Relaxed structures from a DFT study of Ru on Ti's site in TiO2 (P42/mnm)

They can include metastable forms and reference structures, such as a clean host or a free molecule. Learned potentials proposed many of the starting structures, and made any amorphous part.

A periodic cell (O128RuTi63, atomic moments summing to 1.9 μB), relaxed in r2SCAN:
192
Lattice="-9.1927 -9.1927 0 9.1927 -9.1927 0 0 -9.1927 11.8124" pbc="T T T"
O -1.402 -15.187 0
Ti -0.002 -13.791 0
O -3.198 -12.39 -0.001
O 1.398 -12.392 0
O -5.995 -10.595 0
O -1.399 -10.591 0
O 3.2 -10.591 0
Ti -4.597 -9.192 -0.001
Ti 0 -9.193 0
Ti 4.596 -9.194 0.001
O -7.818 -7.817 0
O -3.201 -7.794 0
O 1.398 -7.795 -0.001
O 5.994 -7.79 0
O -6.003 -6.003 0
O -1.399 -5.994 0
O 3.197 -5.996 0
Ti -4.597 -4.597 0
Ti 0.001 -4.595 0
Ti 4.596 -4.597 0
O -3.19 -3.19 -0.001
O 1.401 -3.199 0
O -1.376 -1.376 0
Ru 0 0 0
O -0.928 -17.458 1.521
Ti -2.314 -16.073 1.476
Ti 2.306 -16.08 1.493
O -3.703 -14.683 1.478
O 0.897 -14.693 1.476
O -5.491 -12.896 1.479
O -0.901 -12.89 1.476
O 3.697 -12.89 1.475
Ti -6.877 -11.502 1.476
Ti -2.299 -11.491 1.476
Ti 2.295 -11.489 1.477
Ti 6.885 -11.502 1.495
O -8.266 -10.12 1.521
O -3.697 -10.093 1.476
O 0.899 -10.093 1.476
O 5.5 -10.091 1.476
O -5.5 -8.295 1.476
O -0.9 -8.293 1.476
O 3.696 -8.294 1.476
Ti -2.295 -6.896 1.478
Ti 2.297 -6.896 1.476
O -3.698 -5.495 1.474
O 0.9 -5.497 1.475
O -0.898 -3.693 1.476
Ti 0.001 -18.384 2.924
O -3.206 -16.983 2.958
O 1.398 -16.987 2.951
O -1.404 -15.18 2.958
O 3.197 -15.188 2.953
Ti -4.598 -13.79 2.962
Ti -0.003 -13.791 2.954
Ti 4.595 -13.79 2.955
O -7.79 -12.398 2.958
O -3.199 -12.391 2.953
O 1.398 -12.392 2.952
O 5.996 -12.389 2.954
O -5.986 -10.596 2.958
O -1.399 -10.592 2.953
O 3.199 -10.592 2.952
O 7.795 -10.59 2.951
Ti -4.596 -9.195 2.954
Ti -0.001 -9.194 2.957
Ti 4.597 -9.19 2.954
O -3.2 -7.794 2.952
O 1.398 -7.794 2.953
O -1.399 -5.994 2.952
O 3.197 -5.996 2.954
Ti 0.004 -4.595 2.953
O 0.901 -19.286 4.432
O -0.901 -17.484 4.432
O 3.694 -17.486 4.429
Ti -2.293 -16.093 4.43
Ti 2.293 -16.093 4.438
O -3.698 -14.689 4.434
O 0.899 -14.691 4.429
O 5.496 -14.689 4.426
O -5.496 -12.89 4.434
O -0.9 -12.888 4.43
O 3.696 -12.889 4.426
O 8.293 -12.888 4.429
Ti -6.901 -11.486 4.428
Ti -2.3 -11.493 4.426
Ti 2.294 -11.488 4.429
Ti 6.902 -11.484 4.44
O -3.695 -10.092 4.43
O 0.897 -10.091 4.43
O 5.498 -10.092 4.429
O -0.899 -8.295 4.43
O 3.694 -8.294 4.43
Ti -2.296 -6.898 4.429
Ti 2.298 -6.894 4.427
O 0.899 -5.498 4.43
O -1.398 -19.783 5.908
Ti 0.001 -18.384 5.888
O -3.201 -16.986 5.908
O 1.398 -16.987 5.907
O 5.992 -16.986 5.904
O -5.996 -15.188 5.908
O -1.4 -15.186 5.909
O 3.198 -15.188 5.904
Ti -4.597 -13.79 5.907
Ti 0 -13.789 5.906
Ti 4.597 -13.789 5.905
O -7.794 -12.392 5.907
O -3.198 -12.39 5.908
O 1.399 -12.393 5.904
O 5.995 -12.39 5.904
O -5.993 -10.593 5.908
O -1.399 -10.592 5.905
O 3.2 -10.592 5.904
Ti -4.597 -9.193 5.906
Ti -0.002 -9.194 5.925
Ti 4.596 -9.193 5.906
O 1.397 -7.795 5.904
O -1.4 -5.994 5.905
Ti -0.001 -4.597 5.906
O -0.899 -22.08 7.382
Ti -2.299 -20.684 7.385
Ti 2.295 -20.68 7.383
O -3.695 -19.285 7.382
O 0.898 -19.283 7.382
O -5.499 -17.486 7.383
O -0.898 -17.487 7.383
O 3.694 -17.486 7.382
Ti -6.903 -16.094 7.371
Ti -2.296 -16.091 7.383
Ti 2.3 -16.086 7.386
Ti 6.9 -16.094 7.384
O -8.294 -14.691 7.383
O -3.697 -14.69 7.386
O 0.899 -14.691 7.382
O 5.495 -14.688 7.378
O -5.497 -12.89 7.386
O -0.9 -12.887 7.383
O 3.697 -12.89 7.378
Ti -2.294 -11.486 7.374
Ti 2.292 -11.486 7.383
O -3.695 -10.092 7.383
O 0.9 -10.095 7.38
O -0.902 -8.293 7.38
Ti 4.597 -13.789 8.85
Ti -0.005 -22.983 8.859
O -3.198 -21.583 8.858
O 1.398 -21.585 8.86
O -1.399 -19.784 8.859
O 3.199 -19.785 8.861
Ti -4.599 -18.388 8.858
Ti 0 -18.385 8.855
Ti 4.595 -18.384 8.858
O -7.796 -16.988 8.861
O -3.2 -16.987 8.86
O 1.398 -16.986 8.859
O 5.985 -16.983 8.854
O -5.997 -15.189 8.859
O -1.399 -15.186 8.861
O 3.198 -15.188 8.859
O 7.789 -15.181 8.855
Ti -4.596 -13.789 8.857
Ti 0.002 -13.788 8.858
O -3.199 -12.39 8.859
O 1.403 -12.399 8.854
O -1.399 -10.591 8.861
O 3.205 -10.596 8.854
Ti 0 -9.194 8.889
O 0.897 -23.885 10.336
O -0.9 -22.082 10.337
O 3.697 -22.084 10.338
Ti -2.298 -20.683 10.336
Ti 2.294 -20.683 10.334
O -3.697 -19.285 10.336
O 0.899 -19.286 10.336
O 5.499 -19.283 10.336
O -5.501 -17.488 10.336
O -0.9 -17.486 10.337
O 3.696 -17.486 10.336
O 8.265 -17.458 10.291
Ti -6.886 -16.076 10.317
Ti -2.296 -16.09 10.335
Ti 2.298 -16.088 10.336
Ti 6.876 -16.076 10.336
O -3.698 -14.688 10.337
O 0.899 -14.689 10.336
O 5.49 -14.683 10.334
O -0.898 -12.886 10.336
O 3.702 -12.895 10.334
Ti -2.307 -11.499 10.319
Ti 2.313 -11.507 10.336
O 0.927 -10.12 10.291

A periodic cell (O128RuTi63, charge +2, atomic moments summing to 1.9 μB), relaxed in r2SCAN:
192
Lattice="-9.1927 -9.1927 0 9.1927 -9.1927 0 0 -9.1927 11.8124" pbc="T T T"
O -1.402 -15.19 0
Ti 0.003 -13.789 0
O -3.203 -12.395 0
O 1.4 -12.393 0
O -5.997 -10.594 0
O -1.399 -10.592 0.001
O 3.2 -10.593 0
Ti -4.591 -9.19 0
Ti 0 -9.193 0
Ti 4.591 -9.195 0
O -7.836 -7.837 0.001
O -3.201 -7.793 0
O 1.399 -7.793 -0.001
O 5.997 -7.792 0
O -6.009 -6.009 0.001
O -1.4 -5.992 -0.001
O 3.202 -5.99 0
Ti -4.596 -4.596 0
Ti -0.004 -4.597 0
Ti 4.596 -4.596 0
O -3.185 -3.184 -0.001
O 1.401 -3.196 -0.001
O -1.357 -1.356 -0.001
Ru 0 0 0
O -0.888 -17.497 1.411
Ti 2.33 -16.064 1.513
Ti -2.349 -16.036 1.474
O -3.702 -14.685 1.478
O 0.901 -14.703 1.47
O -5.493 -12.893 1.477
O -0.901 -12.895 1.478
O 3.7 -12.892 1.475
Ti -6.864 -11.518 1.475
Ti -2.296 -11.492 1.473
Ti 2.298 -11.491 1.475
Ti 6.87 -11.517 1.516
O -8.291 -10.094 1.453
O -3.7 -10.094 1.477
O 0.901 -10.093 1.474
O 5.509 -10.094 1.469
O -5.507 -8.294 1.473
O -0.901 -8.291 1.473
O 3.701 -8.292 1.477
Ti -2.297 -6.893 1.477
Ti 2.296 -6.895 1.471
O -3.699 -5.493 1.474
O 0.901 -5.493 1.476
O -0.9 -3.686 1.473
O -3.181 -16.998 2.944
O 1.384 -16.993 2.943
O -1.388 -15.206 2.944
Ti 4.599 -13.791 2.947
O 7.8 -10.576 2.942
Ti -0.002 -9.19 2.93
O 1.399 -7.793 2.95
O 3.2 -5.99 2.95
Ti 0.022 -18.402 3.028
O 3.197 -15.193 2.959
Ti -4.605 -13.783 2.98
Ti 0.004 -13.789 2.953
O -7.797 -12.383 2.952
O -3.204 -12.394 2.95
O 1.401 -12.395 2.951
O 6 -12.388 2.96
O -6.002 -10.589 2.952
O -1.399 -10.592 2.951
O 3.203 -10.594 2.951
Ti -4.594 -9.194 2.954
Ti 4.596 -9.196 2.954
O -3.202 -7.791 2.951
O -1.401 -5.991 2.951
Ti 0.002 -4.596 2.953
O 0.899 -19.285 4.435
O -0.894 -17.492 4.431
O 3.689 -17.487 4.43
Ti -2.298 -16.088 4.43
O -3.695 -14.692 4.429
O 0.902 -14.693 4.431
O 5.494 -14.685 4.427
O -5.495 -12.892 4.435
O -0.904 -12.896 4.425
O 3.697 -12.89 4.423
O 8.294 -12.882 4.43
Ti -6.883 -11.504 4.434
Ti -2.302 -11.496 4.414
Ti 2.3 -11.493 4.428
O -3.699 -10.095 4.427
O 0.9 -10.092 4.42
O 5.501 -10.094 4.431
O -0.899 -8.294 4.423
O 3.703 -8.289 4.424
Ti -2.3 -6.893 4.427
Ti 2.301 -6.89 4.413
O 0.902 -5.494 4.427
Ti 2.289 -16.097 4.458
Ti 6.907 -11.48 4.458
O -1.396 -19.78 5.916
O -3.195 -16.989 5.906
O 1.394 -16.989 5.915
O -5.995 -15.19 5.908
O -1.396 -15.192 5.907
O 3.197 -15.187 5.904
Ti -4.591 -13.797 5.925
Ti 0 -13.789 5.906
Ti 4.591 -13.781 5.887
O -7.794 -12.39 5.907
O -3.197 -12.391 5.908
O 1.396 -12.386 5.905
O 5.995 -12.388 5.904
O -5.996 -10.592 5.908
O -1.395 -10.589 5.897
O 3.194 -10.589 5.906
Ti -4.597 -9.193 5.906
Ti 0.006 -9.198 5.859
Ti 4.596 -9.193 5.906
O -3.198 -7.793 5.904
O 1.396 -7.798 5.896
O -1.399 -5.996 5.905
Ti 0 -4.596 5.906
Ti -0.006 -18.38 5.953
O -0.902 -22.084 7.385
Ti -2.301 -20.688 7.399
Ti 2.3 -20.686 7.385
O -3.703 -19.289 7.388
O 0.899 -19.285 7.389
O -5.501 -17.484 7.382
O -0.9 -17.486 7.392
O 3.699 -17.484 7.385
Ti -6.907 -16.098 7.354
Ti -2.301 -16.085 7.385
Ti 2.301 -16.083 7.398
Ti 6.883 -16.075 7.378
O -8.295 -14.696 7.382
O -3.698 -14.689 7.389
O 0.904 -14.682 7.388
O 5.495 -14.687 7.377
O -5.494 -12.893 7.385
O -0.902 -12.885 7.382
O 3.695 -12.886 7.383
Ti -2.289 -11.481 7.355
Ti 2.298 -11.491 7.382
O -3.69 -10.091 7.383
O 0.894 -10.086 7.381
O -0.9 -8.293 7.377
Ti 4.605 -13.795 8.832
Ti -0.022 -9.176 8.784
Ti -0.003 -22.982 8.859
O -3.201 -21.588 8.862
O 1.4 -21.587 8.861
O -1.399 -19.785 8.862
O 3.202 -19.787 8.861
Ti -4.596 -18.382 8.859
Ti 0.001 -18.388 8.882
Ti 4.594 -18.384 8.858
O -7.8 -17.002 8.871
O -3.203 -16.984 8.861
O 1.398 -16.986 8.862
O 6.002 -16.989 8.86
O -6 -15.19 8.853
O -1.401 -15.183 8.861
O 3.203 -15.184 8.862
O 7.796 -15.195 8.86
Ti -4.6 -13.787 8.865
Ti -0.005 -13.789 8.86
O -3.198 -12.386 8.853
O 1.388 -12.372 8.868
O -1.384 -10.585 8.869
O 3.18 -10.581 8.868
O 0.899 -23.892 10.339
O -0.901 -22.085 10.336
O 3.698 -22.085 10.338
Ti -2.296 -20.683 10.341
Ti 2.297 -20.685 10.335
O -3.701 -19.286 10.335
O 0.9 -19.287 10.339
O 5.506 -19.284 10.339
O -5.51 -17.484 10.343
O -0.901 -17.485 10.339
O 3.7 -17.484 10.336
Ti -6.871 -16.061 10.296
Ti -2.299 -16.087 10.337
Ti 2.296 -16.087 10.339
Ti 6.863 -16.061 10.337
O -3.701 -14.686 10.337
O 0.901 -14.684 10.334
O 5.493 -14.686 10.335
O -0.902 -12.876 10.342
O 3.701 -12.894 10.334
Ti -2.33 -11.514 10.299
Ti 2.348 -11.542 10.338
O 8.291 -17.484 10.36
O 0.888 -10.081 10.401

A periodic cell (O128RuTi63, charge -1, atomic moments summing to 1 μB), relaxed in r2SCAN:
192
Lattice="-9.1927 -9.1927 0 9.1927 -9.1927 0 0 -9.1927 11.8124" pbc="T T T"
O -1.407 -15.174 -0.001
Ti -0.003 -13.79 0
O -3.196 -12.388 -0.001
O 1.398 -12.39 -0.001
O -5.981 -10.6 0
O -1.397 -10.59 0
O 3.198 -10.59 -0.001
O 7.786 -10.599 0.002
Ti -4.595 -9.193 -0.001
Ti 0 -9.192 0
Ti 4.595 -9.192 0
O -3.198 -7.794 0
O 1.398 -7.794 0
O 5.981 -7.785 0
O -5.994 -5.994 0.002
O -1.397 -5.994 0
O 3.196 -5.996 0
Ti -4.596 -4.596 0
Ti 0.003 -4.594 -0.001
Ti 4.596 -4.596 0
O 1.408 -3.211 0
Ru 0 0 0
O -0.948 -17.436 1.524
Ti -2.309 -16.078 1.472
Ti 2.295 -16.092 1.48
O -3.704 -14.681 1.479
O 0.896 -14.689 1.477
O -5.487 -12.897 1.48
O -0.899 -12.886 1.476
O 3.696 -12.888 1.476
Ti -6.881 -11.5 1.474
Ti -2.298 -11.49 1.477
Ti 2.294 -11.488 1.478
Ti 6.887 -11.499 1.473
O -8.241 -10.142 1.522
O -3.693 -10.091 1.476
O 0.899 -10.091 1.479
O 5.495 -10.09 1.477
O -5.496 -8.297 1.477
O -0.899 -8.293 1.479
O 3.693 -8.293 1.476
Ti -2.294 -6.896 1.478
Ti 2.297 -6.895 1.478
O -3.696 -5.496 1.475
O 0.899 -5.499 1.476
O -0.897 -3.698 1.477
Ti -0.005 -18.394 2.862
O 1.398 -16.988 2.946
O 7.795 -10.591 2.945
O -3.216 -16.975 2.963
O -1.41 -15.169 2.963
O 3.199 -15.187 2.958
Ti -4.596 -13.79 2.958
Ti -0.006 -13.792 2.953
Ti 4.593 -13.791 2.958
O -7.783 -12.409 2.963
O -3.196 -12.388 2.956
O 1.397 -12.391 2.952
O 5.993 -12.391 2.958
O -5.975 -10.603 2.964
O -1.398 -10.591 2.954
O 3.198 -10.59 2.952
Ti -4.597 -9.197 2.954
Ti -0.001 -9.193 2.974
Ti 4.599 -9.187 2.953
O -3.199 -7.794 2.952
O 1.397 -7.794 2.954
O -1.397 -5.994 2.953
O 3.196 -5.997 2.956
Ti 0.006 -4.593 2.953
O 0.902 -19.287 4.425
O -0.901 -17.484 4.424
O 3.694 -17.488 4.428
Ti -2.285 -16.099 4.428
Ti 2.294 -16.09 4.427
O -3.698 -14.688 4.436
O 0.897 -14.69 4.428
O 5.497 -14.689 4.428
O -5.495 -12.89 4.436
O -0.897 -12.884 4.432
O 3.695 -12.888 4.428
O 8.295 -12.887 4.428
Ti -6.905 -11.479 4.427
Ti -2.297 -11.491 4.433
Ti 2.294 -11.485 4.43
Ti 6.898 -11.487 4.426
O -3.691 -10.089 4.432
O 0.9 -10.093 4.435
O 5.498 -10.09 4.428
O -0.901 -8.292 4.435
O 3.691 -8.296 4.432
Ti -2.294 -6.898 4.431
Ti 2.296 -6.896 4.434
O 0.897 -5.501 4.432
O -1.398 -19.783 5.902
Ti 0.002 -18.384 5.86
O -3.201 -16.986 5.908
O 1.399 -16.986 5.903
O 5.99 -16.985 5.904
O -5.997 -15.189 5.909
O -1.399 -15.183 5.909
O 3.196 -15.189 5.902
O 7.793 -15.183 5.904
Ti -4.596 -13.789 5.902
Ti 0 -13.789 5.906
Ti 4.597 -13.788 5.91
O -7.793 -12.394 5.908
O -3.196 -12.388 5.91
O 1.399 -12.393 5.903
O 5.997 -12.388 5.903
O -5.99 -10.592 5.908
O -1.398 -10.591 5.909
O 3.202 -10.591 5.904
Ti -4.596 -9.192 5.906
Ti 4.596 -9.192 5.906
O 1.398 -7.794 5.91
Ti 0 -4.596 5.906
Ti -0.001 -9.193 5.952
O -0.897 -22.076 7.38
Ti -2.296 -20.681 7.378
Ti 2.294 -20.679 7.381
O -3.691 -19.281 7.38
O 0.901 -19.285 7.377
O -5.498 -17.487 7.384
O -0.9 -17.484 7.377
O 3.691 -17.488 7.38
Ti -6.898 -16.09 7.386
Ti -2.294 -16.092 7.382
Ti 2.297 -16.087 7.379
Ti 6.906 -16.098 7.385
O -8.295 -14.69 7.384
O -3.695 -14.689 7.384
O 0.897 -14.693 7.38
O 5.495 -14.687 7.376
O -5.496 -12.888 7.384
O -0.897 -12.887 7.384
O 3.698 -12.889 7.376
Ti -2.294 -11.486 7.385
Ti 2.285 -11.478 7.384
O -3.694 -10.089 7.384
O 0.901 -10.093 7.388
O -0.902 -8.29 7.387
Ti 0.001 -18.384 8.837
O 5.975 -16.974 8.848
O 7.783 -15.168 8.849
O 1.41 -12.408 8.848
O 3.216 -10.601 8.849
Ti -0.006 -22.983 8.858
O -3.196 -21.58 8.856
O 1.397 -21.583 8.859
O -1.397 -19.783 8.858
O 3.199 -19.783 8.86
Ti -4.599 -18.39 8.859
Ti 4.597 -18.38 8.858
O -7.795 -16.986 8.867
O -3.198 -16.987 8.86
O 1.398 -16.986 8.858
O -5.993 -15.186 8.854
O -1.397 -15.186 8.86
O 3.196 -15.189 8.856
Ti -4.593 -13.786 8.854
Ti 0.006 -13.785 8.858
Ti 4.596 -13.787 8.853
O -3.198 -12.39 8.854
O -1.398 -10.589 8.866
Ti 0.005 -9.183 8.95
O 0.898 -23.879 10.335
O -0.899 -22.078 10.336
O 3.696 -22.081 10.336
Ti -2.297 -20.682 10.334
Ti 2.294 -20.681 10.334
O -3.693 -19.283 10.336
O 0.899 -19.284 10.333
O 5.496 -19.28 10.335
O -5.494 -17.487 10.335
O -0.899 -17.486 10.333
O 3.693 -17.486 10.336
O 8.241 -17.435 10.29
Ti -6.887 -16.078 10.338
Ti -2.294 -16.089 10.334
Ti 2.298 -16.087 10.335
Ti 6.882 -16.076 10.338
O -3.696 -14.689 10.336
O 0.899 -14.691 10.336
O 5.487 -14.679 10.332
O -0.896 -12.888 10.335
O 3.704 -12.896 10.332
Ti -2.295 -11.485 10.332
Ti 2.309 -11.499 10.339
O 0.948 -10.141 10.288
O -7.786 -16.978 11.81
O -3.199 -12.39 11.81

A periodic cell (O128RuTi63, charge +1, atomic moments summing to 2.8 μB), relaxed in r2SCAN:
192
Lattice="-9.1927 -9.1927 0 9.1927 -9.1927 0 0 -9.1927 11.8124" pbc="T T T"
O -1.399 -15.189 -0.001
Ti 0.002 -13.79 0
O -3.201 -12.394 0
O 1.398 -12.39 0
O -5.997 -10.593 0.001
O -1.399 -10.592 0
O 3.198 -10.591 0
Ti -4.594 -9.191 -0.001
Ti 0 -9.193 0
Ti 4.593 -9.195 0
O -7.809 -7.808 0
O -3.198 -7.795 0
O 1.398 -7.794 -0.001
O 5.996 -7.793 -0.001
O -6.001 -6.001 0.001
O -1.399 -5.995 -0.001
O 3.2 -5.992 0
Ti -4.597 -4.596 0
Ti -0.003 -4.596 0
Ti 4.596 -4.597 0
O 1.399 -3.197 0
O -1.384 -1.385 -0.001
Ru 0 0 0
O -0.9 -17.486 1.463
Ti -2.328 -16.059 1.474
Ti 2.312 -16.079 1.493
O -3.701 -14.685 1.478
O 0.902 -14.69 1.476
O -5.493 -12.893 1.478
O -0.902 -12.891 1.477
O 3.698 -12.891 1.476
Ti -6.865 -11.515 1.475
Ti -2.297 -11.491 1.475
Ti 2.297 -11.491 1.476
Ti 6.88 -11.503 1.495
O -8.294 -10.092 1.463
O -3.698 -10.094 1.477
O 0.9 -10.092 1.475
O 5.496 -10.094 1.476
O -5.496 -8.292 1.477
O -0.899 -8.293 1.476
O 3.698 -8.292 1.477
Ti -2.297 -6.894 1.476
Ti 2.296 -6.895 1.474
O -3.698 -5.495 1.476
O 0.901 -5.495 1.476
O -0.902 -3.696 1.476
O 1.395 -16.99 2.95
Ti 4.596 -13.79 2.95
O 7.797 -10.589 2.95
Ti 0 -9.193 2.944
Ti -0.002 -18.385 2.996
O -3.193 -16.99 2.952
O -1.396 -15.194 2.951
O 3.197 -15.189 2.957
Ti -4.599 -13.789 2.973
Ti 0.001 -13.79 2.953
O -7.798 -12.385 2.952
O -3.201 -12.393 2.952
O 1.399 -12.391 2.953
O 5.996 -12.389 2.957
O -6 -10.588 2.953
O -1.399 -10.592 2.951
O 3.199 -10.592 2.953
Ti -4.595 -9.192 2.954
Ti 4.596 -9.193 2.954
O -3.199 -7.793 2.952
O 1.398 -7.793 2.951
O -1.399 -5.994 2.953
O 3.2 -5.993 2.952
Ti 0.001 -4.596 2.952
O 0.895 -19.282 4.435
O -0.898 -17.489 4.435
O 3.694 -17.485 4.431
Ti -2.301 -16.085 4.43
Ti 2.294 -16.091 4.442
O -3.698 -14.689 4.431
O 0.9 -14.691 4.43
O 5.496 -14.688 4.427
O -5.497 -12.889 4.432
O -0.902 -12.891 4.429
O 3.698 -12.89 4.427
O 8.292 -12.888 4.431
Ti -6.894 -11.492 4.43
Ti -2.299 -11.493 4.424
Ti 2.299 -11.492 4.429
Ti 6.899 -11.488 4.445
O -3.698 -10.095 4.429
O 0.902 -10.094 4.424
O 5.498 -10.093 4.431
O -0.901 -8.291 4.424
O 3.697 -8.291 4.429
Ti -2.3 -6.894 4.429
Ti 2.298 -6.893 4.423
O 0.901 -5.495 4.428
O 1.397 -21.582 5.906
O -1.396 -19.782 5.911
O 3.196 -19.783 5.906
Ti -0.001 -18.386 5.938
O -3.198 -16.987 5.905
O 1.396 -16.989 5.91
O -5.994 -15.187 5.905
O -1.398 -15.189 5.906
O 3.199 -15.187 5.906
Ti -4.597 -13.789 5.918
Ti 0 -13.789 5.906
Ti 4.597 -13.789 5.894
O -3.199 -12.391 5.906
O 1.398 -12.389 5.906
O 5.994 -12.392 5.907
O -1.397 -10.589 5.902
O 3.197 -10.591 5.907
Ti -4.597 -9.193 5.906
Ti 0 -9.193 5.874
Ti 4.596 -9.193 5.906
O -3.197 -7.795 5.906
O 1.395 -7.796 5.901
O -1.398 -5.996 5.906
Ti 0 -4.596 5.906
O -0.902 -22.084 7.384
Ti -2.299 -20.685 7.389
Ti 2.299 -20.685 7.383
O -3.698 -19.287 7.383
O 0.901 -19.287 7.388
O -5.499 -17.485 7.382
O -0.902 -17.485 7.388
O 3.697 -17.484 7.383
Ti -6.899 -16.091 7.367
Ti -2.3 -16.086 7.383
Ti 2.298 -16.086 7.388
Ti 6.894 -16.086 7.382
O -8.293 -14.691 7.382
O -3.698 -14.688 7.385
O 0.901 -14.687 7.383
O 5.497 -14.689 7.38
O -5.496 -12.89 7.385
O -0.901 -12.888 7.382
O 3.697 -12.889 7.381
Ti -2.295 -11.487 7.37
Ti 2.301 -11.493 7.382
O -3.695 -10.093 7.381
O 0.897 -10.089 7.377
O -0.896 -8.296 7.377
Ti 4.598 -13.79 8.839
Ti 0.002 -9.194 8.816
Ti -0.001 -22.983 8.86
O -3.2 -21.586 8.86
O 1.398 -21.584 8.859
O -1.399 -19.785 8.861
O 3.198 -19.785 8.86
Ti -4.596 -18.385 8.858
Ti -0.001 -18.386 8.868
Ti 4.594 -18.386 8.858
O -7.798 -16.989 8.862
O -3.199 -16.986 8.859
O 1.398 -16.986 8.861
O 6 -16.99 8.859
O -5.997 -15.189 8.855
O -1.399 -15.187 8.859
O 3.201 -15.185 8.86
O 7.797 -15.194 8.86
Ti -4.596 -13.788 8.862
Ti -0.002 -13.789 8.859
O -3.198 -12.389 8.855
O 1.395 -12.385 8.861
O -1.395 -10.588 8.862
O 3.192 -10.588 8.86
O 0.901 -23.882 10.336
O -0.902 -22.084 10.336
O 3.697 -22.084 10.336
Ti -2.297 -20.683 10.338
Ti 2.296 -20.684 10.335
O -3.698 -19.286 10.335
O 0.899 -19.285 10.336
O 5.495 -19.286 10.335
O -5.496 -17.484 10.336
O -0.9 -17.486 10.337
O 3.697 -17.484 10.335
O 8.294 -17.486 10.349
Ti -6.88 -16.075 10.317
Ti -2.298 -16.087 10.336
Ti 2.297 -16.087 10.337
Ti 6.864 -16.063 10.338
O -3.698 -14.688 10.336
O 0.901 -14.687 10.335
O 5.492 -14.685 10.334
O -0.902 -12.889 10.336
O 3.7 -12.894 10.334
Ti -2.312 -11.5 10.319
Ti 2.327 -11.52 10.338
O 0.899 -10.092 10.349
O -3.193 -12.384 11.811
